Relaxed structures: HfZr2GeO8

In HfZr2GeO8, every O atom was replaced by S or Se. Each began in the structure of HfZr2GeO8, and the atoms and the lattice relaxed within its symmetry.

HfZr2GeS8 (Pmm2), unstable to distortion according to a learned potential, relaxed in PBE:
{"group": "Pmm2", "cell": {"a": 3.608, "b": 4.998, "c": 17.697}, "sites": [["Ge", "1d", 0.5, 0.5, 0.7962], ["Hf", "1a", 0, 0, 0.9444], ["S", "1b", 0, 0.5, 0.212], ["S", "1b", 0, 0.5, 0.4178], ["S", "1b", 0, 0.5, 0.7142], ["S", "1b", 0, 0.5, 0.9048], ["S", "1c", 0.5, 0, 0.0356], ["S", "1c", 0.5, 0, 0.3394], ["S", "1c", 0.5, 0, 0.5452], ["S", "1c", 0.5, 0, 0.8334], ["Zr", "1a", 0, 0, 0.454], ["Zr", "1d", 0.5, 0.5, 0.3031]]}
